Orthorhombic Ti3Ir2PdGaAl2 from first principles

This crystal was built from Ti3Ir2CuGaAl2 (Amm2) by replacing Cu by Pd.

Method
The geometry is from r2SCAN (our DFT code, 500 eV cutoff) under symmetry constraints. Values from the hybrid HSE06 (our DFT code), PBEsol (our DFT code) and the machine-learned potential SevenNet-l3i5 follow a separate relaxation.

Computing times, on virtual CPUs of a shared AMD EPYC server
Method | k-points | One run
r2SCAN (our DFT code) | 11×5×5 | 79 s on 1 CPU
r2SCAN (VASP) | 11×5×5 | not given
PBEsol (our DFT code) | 11×5×5 | 58 s on 1 CPU
HSE06 (our DFT code) | 10×5×5 | 70 s on 6 CPUs
SevenNet-l3i5 | n/a | under 1 s on 1 CPU
One run is the wall time to compute the 9-atom cell from scratch, at fixed geometry with those k-points, plus any analysis of its bands, orbitals and charges, which differs between methods.

HSE06 tends to make a metal's bands too wide and its moments too large, so a GGA is often nearer to measurement. The density of states is a broadened average over interpolated bands, and can be 20% or more from the value at the Fermi level itself.

Properties
Property | r2SCAN | HSE06 | PBEsol | SevenNet-l3i5
Formation energy (eV/atom) | −0.872 | −0.963 | −0.810 | −0.824
Volume per atom (Å³) | 15.21 | 15.10 | 14.97 | 15.33
Bulk modulus (GPa) | n/a | n/a | 182 | 155
Density of states at E_F (states/eV per atom) | 0.26 | 0.14 | 0.42 | n/a
Shear modulus (GPa) | n/a | n/a | 84 | 39
Debye temperature from elasticity (K) | n/a | n/a | 404 | 280

It has no band gap in r2SCAN, and the states at the Fermi level are mainly Ti d. It has none in HSE06 either. GAM in the program VASP disagrees on the density of states at E_F, giving 0.75 states/eV per atom.

Stability
At 0 K, PBEsol finds no imaginary vibration in a supercell of 144 atoms, though SevenNet-l3i5 finds it unstable, with imaginary vibration in a supercell of 36 atoms (down to 37i cm⁻¹).

Structure
The crystal is orthorhombic (Amm2). Its primitive cell in fractional coordinates:
a, b, c = 3.025, 7.214, 7.214 Å; α, β, γ = 119.59°, 90°, 90°
Al 0.5 0.8911 0.6142
Al 0.5 0.6142 0.8911
Ti 0 0.0077 0.0077
Ti 0 0.6102 0.2195
Ti 0 0.2195 0.6102
Pd 0 0.6107 0.6107
Ga 0.5 0.3282 0.3282
Ir 0.5 0.2779 0.9399
Ir 0.5 0.9399 0.2779